Relaxed structures: MgCd2Y3Au2Ag

The Cd and Mg atoms of MgCd2Y3Au2Ag were arranged in different patterns on the sites that they share. All patterns used one cell of 18 atoms with 6 of these sites, and the atoms and the lattice relaxed.

MgCd2Y3Au2Ag (Amm2), Amm2 order with 67% unlike pairs, relaxed in r2SCAN:
{"group": "Amm2", "cell": {"a": 3.977, "b": 13.393, "c": 7.655}, "sites": [["Ag", "2a", 0, 0, 0.008], ["Au", "4e", 0.5, 0.162, 0.4931], ["Cd", "4e", 0.5, 0.1271, 0.8767], ["Mg", "2b", 0.5, 0, 0.2498], ["Y", "2a", 0, 0, 0.5958], ["Y", "4d", 0, 0.2115, 0.2034]]}

MgCd2Y3Au2Ag (Amm2), Amm2 order with 67% unlike pairs, relaxed in PBEsol:
{"group": "Amm2", "cell": {"a": 3.938, "b": 13.252, "c": 7.582}, "sites": [["Ag", "2a", 0, 0, 0.0073], ["Au", "4e", 0.5, 0.1624, 0.4937], ["Cd", "4e", 0.5, 0.1277, 0.8758], ["Mg", "2b", 0.5, 0, 0.2508], ["Y", "2a", 0, 0, 0.5979], ["Y", "4d", 0, 0.2113, 0.2025]]}

MgCd2Y3Au2Ag (Amm2), Amm2 order with 67% unlike pairs, relaxed in r2SCAN+rVV10:
{"group": "Amm2", "cell": {"a": 3.957, "b": 13.328, "c": 7.62}, "sites": [["Ag", "2a", 0, 0, 0.0079], ["Au", "4e", 0.5, 0.1621, 0.4932], ["Cd", "4e", 0.5, 0.1271, 0.8766], ["Mg", "2b", 0.5, 0, 0.2498], ["Y", "2a", 0, 0, 0.5967], ["Y", "4d", 0, 0.2115, 0.203]]}

MgCd2Y3Au2Ag (Ama2), relaxed in PBEsol:
{"group": "Ama2", "cell": {"a": 7.882, "b": 13.145, "c": 7.638}, "sites": [["Ag", "4a", 0, 0, 0.0087], ["Au", "4b", 0.25, 0.1666, 0.4962], ["Au", "4b", 0.25, 0.3287, 0.0081], ["Cd", "4b", 0.25, 0.0004, 0.752], ["Cd", "4b", 0.25, 0.3723, 0.635], ["Mg", "4b", 0.25, 0.1229, 0.1305], ["Y", "4a", 0, 0, 0.4239], ["Y", "8c", 0.0002, 0.2045, 0.797]]}

MgCd2Y3Au2Ag (Ama2), relaxed in r2SCAN+rVV10:
{"group": "Ama2", "cell": {"a": 7.933, "b": 13.207, "c": 7.675}, "sites": [["Ag", "4a", 0, 0, 0.0057], ["Au", "4b", 0.25, 0.1666, 0.4916], ["Au", "4b", 0.25, 0.3284, 0.0051], ["Cd", "4b", 0.25, 0.0006, 0.75], ["Cd", "4b", 0.25, 0.373, 0.6311], ["Mg", "4b", 0.25, 0.1223, 0.1264], ["Y", "4a", 0, 0, 0.4212], ["Y", "8c", 0.0006, 0.205, 0.793]]}

MgCd2Y3Au2Ag (Amm2), Amm2 order with 33% unlike pairs, relaxed in r2SCAN:
{"group": "Amm2", "cell": {"a": 7.961, "b": 13.307, "c": 7.708}, "sites": [["Ag", "4c", 0.2495, 0, 0.0101], ["Au", "4d", 0, 0.1707, 0.4992], ["Au", "4e", 0.5, 0.1666, 0.5043], ["Cd", "2a", 0, 0, 0.7531], ["Cd", "2b", 0.5, 0, 0.7547], ["Cd", "4e", 0.5, 0.127, 0.1333], ["Mg", "4d", 0, 0.1238, 0.1297], ["Y", "4c", 0.2514, 0, 0.4249], ["Y", "8f", 0.2523, 0.2048, 0.7965]]}

MgCd2Y3Au2Ag (Amm2), Amm2 order with 33% unlike pairs, relaxed in PBEsol:
{"group": "Amm2", "cell": {"a": 7.876, "b": 13.183, "c": 7.631}, "sites": [["Ag", "4c", 0.2507, 0, 0.0062], ["Au", "4d", 0, 0.1668, 0.5009], ["Au", "4e", 0.5, 0.1701, 0.4963], ["Cd", "2a", 0, 0, 0.7501], ["Cd", "2b", 0.5, 0, 0.7478], ["Cd", "4d", 0, 0.1275, 0.1303], ["Mg", "4e", 0.5, 0.1249, 0.1267], ["Y", "4c", 0.2476, 0, 0.4203], ["Y", "8f", 0.247, 0.2041, 0.7937]]}
